Relaxed structures: MnFeCoNi5

Biaxial strain was applied to MnFeCoNi5 in the (001) plane. Positive strain is tensile. Indices refer to the conventional cell of the ordered crystal (Pmm2). On the tetragonal axes of the simpler crystal in which Co and Ni aren't told apart, (001) is of the type {001}. The atoms and the rest of the lattice relaxed, so that the only stress is the imposed one.

MnFeCoNi5 (Pmm2), +1.2% biaxial strain in the (001) plane, spin-polarized, relaxed in PBEsol (VASP):
{"group": "Pmm2", "cell": {"a": 3.516, "b": 3.573, "c": 6.873}, "sites": [["Co", "1c", 0.5, 0, 0.2443], ["Fe", "1a", 0, 0, 0.0034], ["Mn", "1a", 0, 0, 0.4992], ["Ni", "1b", 0, 0.5, 0.2466], ["Ni", "1b", 0, 0.5, 0.7533], ["Ni", "1c", 0.5, 0, 0.7532], ["Ni", "1d", 0.5, 0.5, 0.0004], ["Ni", "1d", 0.5, 0.5, 0.4997]]}

MnFeCoNi5 (Pmm2), +2.4% biaxial strain in the (001) plane, spin-polarized, relaxed in PBEsol (VASP):
{"group": "Pmm2", "cell": {"a": 3.558, "b": 3.615, "c": 6.772}, "sites": [["Co", "1c", 0.5, 0, 0.244], ["Fe", "1a", 0, 0, 0.0036], ["Mn", "1a", 0, 0, 0.4991], ["Ni", "1b", 0, 0.5, 0.2465], ["Ni", "1b", 0, 0.5, 0.7534], ["Ni", "1c", 0.5, 0, 0.7534], ["Ni", "1d", 0.5, 0.5, 0.0005], ["Ni", "1d", 0.5, 0.5, 0.4996]]}

MnFeCoNi5 (Pmm2), +3.6% biaxial strain in the (001) plane, spin-polarized, relaxed in PBEsol (VASP):
{"group": "Pmm2", "cell": {"a": 3.6, "b": 3.658, "c": 6.666}, "sites": [["Co", "1c", 0.5, 0, 0.2438], ["Fe", "1a", 0, 0, 0.0038], ["Mn", "1a", 0, 0, 0.4991], ["Ni", "1b", 0, 0.5, 0.2463], ["Ni", "1b", 0, 0.5, 0.7535], ["Ni", "1c", 0.5, 0, 0.7535], ["Ni", "1d", 0.5, 0.5, 0.0006], ["Ni", "1d", 0.5, 0.5, 0.4995]]}

MnFeCoNi5 (Pmm2), +3.6% biaxial strain in the (001) plane, other dimensions held, spin-polarized, relaxed in PBEsol (VASP):
{"group": "Pmm2", "cell": {"a": 3.6, "b": 3.658, "c": 6.972}, "sites": [["Co", "1c", 0.5, 0, 0.2425], ["Fe", "1a", 0, 0, 0.0037], ["Mn", "1a", 0, 0, 0.4996], ["Ni", "1b", 0, 0.5, 0.2458], ["Ni", "1b", 0, 0.5, 0.7541], ["Ni", "1c", 0.5, 0, 0.7543], ["Ni", "1d", 0.5, 0.5, 0.0004], ["Ni", "1d", 0.5, 0.5, 0.4995]]}
